Relaxed structures: KCuCl2

In KCuCl2, a fraction x of the K atoms was replaced by Rb. Every composition used one cell of 12 atoms with 3 of these sites, and the atoms and the lattice relaxed.

RbK2Cu3Cl6 (C2/m), relaxed in PBEsol (our DFT code):
{"group": "C2/m", "cell": {"a": 8.538, "b": 14.791, "c": 7.525, "beta": 112.22}, "sites": [["Cl", "4i", 0.0875, 0.5, 0.7976], ["Cl", "8j", 0.105, 0.1728, 0.7978], ["Cu", "2d", 0, 0.5, 0.5], ["Cu", "4h", 0, 0.1734, 0.5], ["K", "4g", 0, 0.3334, 0], ["Rb", "2a", 0, 0, 0]]}

RbK2Cu3Cl6 (C2/m), relaxed in optB88-vdW (CP2K):
{"group": "C2/m", "cell": {"a": 8.312, "b": 14.436, "c": 7.794, "beta": 110.82}, "sites": [["Cl", "4i", 0.0833, 0.5, 0.7932], ["Cl", "8j", 0.1043, 0.1744, 0.7935], ["Cu", "2d", 0, 0.5, 0.5], ["Cu", "4h", 0, 0.176, 0.5], ["K", "4g", 0, 0.3337, 0], ["Rb", "2a", 0, 0, 0]]}

Rb2KCu3Cl6 (C2/m), relaxed in PBEsol (our DFT code):
{"group": "C2/m", "cell": {"a": 8.703, "b": 15.083, "c": 7.547, "beta": 112.63}, "sites": [["Cl", "4i", 0.1101, 0, 0.7975], ["Cl", "8j", 0.0935, 0.3394, 0.7977], ["Cu", "2c", 0, 0, 0.5], ["Cu", "4h", 0, 0.34, 0.5], ["K", "2b", 0, 0.5, 0], ["Rb", "4g", 0, 0.1667, 0]]}

RbCuCl2 (C2/m), relaxed in r2SCAN (our DFT code):
{"group": "C2/m", "cell": {"a": 8.846, "b": 5.108, "c": 7.723, "beta": 112.45}, "sites": [["Cl", "4i", 0.0976, 0.5, 0.7928], ["Cu", "2d", 0, 0.5, 0.5], ["Rb", "2a", 0, 0, 0]]}

RbCuCl2 (C2/m), relaxed in PBEsol (our DFT code):
{"group": "C2/m", "cell": {"a": 8.875, "b": 5.124, "c": 7.569, "beta": 113.02}, "sites": [["Cl", "4i", 0.0992, 0.5, 0.7977], ["Cu", "2d", 0, 0.5, 0.5], ["Rb", "2a", 0, 0, 0]]}

RbCuCl2 (C2/m), relaxed in optB88-vdW (CP2K):
{"group": "C2/m", "cell": {"a": 8.693, "b": 5.024, "c": 7.838, "beta": 111.65}, "sites": [["Cl", "4i", 0.0977, 0.5, 0.7934], ["Cu", "2d", 0, 0.5, 0.5], ["Rb", "2a", 0, 0, 0]]}
